Crystal record: Cu4Pd4Ni (Cm)

Cu4Pd4Ni was derived from Pd8Ni (I4/mmm) by replacing 50% of the Pd by Cu in an ordered pattern.

How was it computed?
We optimised the atoms and lattice with plane-wave PBEsol in VASP, keeping the symmetry. We then ran r2SCAN (VASP) on the result. For comparison we relaxed it with the machine-learned potential MACE-MPA-0.

Computing times, on virtual CPUs of a shared Intel Xeon server
Method | k-points | One run
PBEsol (VASP) | 8×8×8 | 3.7 min on 16 CPUs
r2SCAN (VASP) | 8×8×8 | 27 min on 16 CPUs
MACE-MPA-0 | n/a | under 1 s on 1 CPU
One run is the wall time to compute the 9-atom cell from scratch, at fixed geometry with those k-points, plus any analysis of its bands, orbitals and charges, which differs between methods.

The density of states is a broadened average over interpolated bands, and can be 20% or more from the value at the Fermi level itself. The spins were started parallel, and another order may lie lower.

What does the calculation predict?
Formation energy (eV/atom): PBEsol gives −0.042, MACE-MPA-0 gives −0.056
Spin moment per atom (μB): PBEsol gives 0.07, r2SCAN gives 0.14
Volume per atom (Å³): PBEsol gives 12.79, MACE-MPA-0 gives 13.55
Bulk modulus (GPa): MACE-MPA-0 gives 144
Density of states within 0.4 eV of E_F (states/eV per atom): PBEsol gives 1.07, r2SCAN gives 0.65

It has no band gap in PBEsol, and the states at the Fermi level are mainly Pd d and Ni d.

What is known of its stability?
At 0 K, MACE-MPA-0 finds no imaginary vibration in a supercell of 72 atoms. Its PBEsol energy of mixing from Pd8Ni and Cu8Ni in the I4/mmm structure is −50 meV/atom.

Where are the atoms?
The crystal is monoclinic (Cm). Its primitive cell in extended XYZ format, in Å:
9
Lattice="-3.9641 3.9943 1.8169 3.9641 -3.9943 1.8169 3.9657 3.9959 -1.8169" pbc="T T T"
Ni -3.955 3.988 1.817
Pd 2.708 2.672 0
Pd 2.611 5.301 0
Pd 2.585 0.02 0
Pd 0.05 2.658 0
Cu 1.301 1.301 1.817
Cu 5.26 2.673 0
Cu 5.279 0.02 0
Cu 0.025 5.341 0